Relaxed structures: YAu2

Films of YAu2 with (001) faces were cut to different thicknesses. Each has the bulk's composition, and bare surfaces. The in-plane lattice was held at the bulk's, and all atoms relaxed.

YAu2 (I4/mmm), relaxed in vdW-DF3-opt2 (Quantum ESPRESSO):
{"group": "I4/mmm", "cell": {"a": 3.711, "c": 8.992}, "sites": [["Au", "4e", 0, 0, 0.3347], ["Y", "2a", 0, 0, 0]]}

The (001) surface of YAu2 (I4/mmm), 4.5 Å film, relaxed in r2SCAN (our DFT code):
3
Lattice="3.7296 0 0 0 3.7296 0 0 0 15.9717" pbc="T T F"
Au 0 0 6.474
Y 1.865 1.865 7.986
Au 0 0 9.497

The (001) surface of YAu2 (I4/mmm), 4.5 Å film, relaxed in PBEsol (our DFT code):
3
Lattice="3.6833 0 0 0 3.6833 0 0 0 15.9717" pbc="T T F"
Au 0 0 6.487
Y 1.842 1.842 7.986
Au 0 0 9.485

The (001) surface of YAu2 (I4/mmm), 4.5 Å film, relaxed in vdW-DF3-opt2 (Quantum ESPRESSO):
3
Lattice="3.7106 0 0 0 3.7106 0 0 0 15.9717" pbc="T T F"
Au 0 0 6.47
Y 1.855 1.855 7.986
Au 0 0 9.502

The (001) surface of YAu2 (I4/mmm), 8.9 Å film, relaxed in r2SCAN (our DFT code):
6
Lattice="3.7296 0 0 0 3.7296 0 0 0 20.445" pbc="T T F"
Au 0 0 6.505
Y 1.865 1.865 7.911
Au 0 0 9.502
Au 1.865 1.865 10.943
Y 0 0 12.534
Au 1.865 1.865 13.94

The (001) surface of YAu2 (I4/mmm), 8.9 Å film, relaxed in PBEsol (our DFT code):
6
Lattice="3.6833 0 0 0 3.6833 0 0 0 20.445" pbc="T T F"
Au 0 0 6.543
Y 1.842 1.842 7.93
Au 0 0 9.523
Au 1.842 1.842 10.922
Y 0 0 12.515
Au 1.842 1.842 13.902

The (001) surface of YAu2 (I4/mmm), 8.9 Å film, relaxed in vdW-DF3-opt2 (Quantum ESPRESSO):
6
Lattice="3.7106 0 0 0 3.7106 0 0 0 20.445" pbc="T T F"
Au 0 0 6.492
Y 1.855 1.855 7.917
Au 0 0 9.497
Au 1.855 1.855 10.948
Y 0 0 12.528
Au 1.855 1.855 13.953

The (001) surface of YAu2 (I4/mmm), 13.4 Å film, relaxed in r2SCAN (our DFT code):
9
Lattice="3.7296 0 0 0 3.7296 0 0 0 24.9183" pbc="T T F"
Au 0 0 6.491
Y 1.865 1.865 7.934
Au 0 0 9.467
Au 1.865 1.865 10.942
Y 0 0 12.459
Au 1.865 1.865 13.977
Au 0 0 15.451
Y 1.865 1.865 16.985
Au 0 0 18.428

The (001) surface of YAu2 (I4/mmm), 13.4 Å film, relaxed in PBEsol (our DFT code):
9
Lattice="3.6833 0 0 0 3.6833 0 0 0 24.9183" pbc="T T F"
Au 0 0 6.548
Y 1.842 1.842 7.961
Au 0 0 9.503
Au 1.842 1.842 10.942
Y 0 0 12.459
Au 1.842 1.842 13.976
Au 0 0 15.415
Y 1.842 1.842 16.958
Au 0 0 18.371

The (001) surface of YAu2 (I4/mmm), 13.4 Å film, relaxed in vdW-DF3-opt2 (Quantum ESPRESSO):
9
Lattice="3.7106 0 0 0 3.7106 0 0 0 24.9183" pbc="T T F"
Au 0 0 6.479
Y 1.855 1.855 7.932
Au 0 0 9.466
Au 1.855 1.855 10.943
Y 0 0 12.459
Au 1.855 1.855 13.975
Au 0 0 15.453
Y 1.855 1.855 16.986
Au 0 0 18.44

The (001) surface of YAu2 (I4/mmm), 17.9 Å film, relaxed in r2SCAN (our DFT code):
12
Lattice="3.7296 0 0 0 3.7296 0 0 0 29.3917" pbc="T T F"
Au 0 0 6.463
Y 1.865 1.865 7.922
Au 0 0 9.444
Au 1.865 1.865 10.932
Y 0 0 12.459
Au 1.865 1.865 13.933
Au 0 0 15.459
Y 1.865 1.865 16.932
Au 0 0 18.46
Au 1.865 1.865 19.947
Y 0 0 21.47
Au 1.865 1.865 22.928

The (001) surface of YAu2 (I4/mmm), 17.9 Å film, relaxed in PBEsol (our DFT code):
12
Lattice="3.6833 0 0 0 3.6833 0 0 0 29.3917" pbc="T T F"
Au 0 0 6.542
Y 1.842 1.842 7.968
Au 0 0 9.501
Au 1.842 1.842 10.951
Y 0 0 12.473
Au 1.842 1.842 13.949
Au 0 0 15.443
Y 1.842 1.842 16.918
Au 0 0 18.441
Au 1.842 1.842 19.891
Y 0 0 21.424
Au 1.842 1.842 22.85

The (001) surface of YAu2 (I4/mmm), 17.9 Å film, relaxed in vdW-DF3-opt2 (Quantum ESPRESSO):
12
Lattice="3.7106 0 0 0 3.7106 0 0 0 29.3917" pbc="T T F"
Au 0 0 6.465
Y 1.855 1.855 7.926
Au 0 0 9.448
Au 1.855 1.855 10.937
Y 0 0 12.458
Au 1.855 1.855 13.935
Au 0 0 15.457
Y 1.855 1.855 16.934
Au 0 0 18.455
Au 1.855 1.855 19.943
Y 0 0 21.466
Au 1.855 1.855 22.926
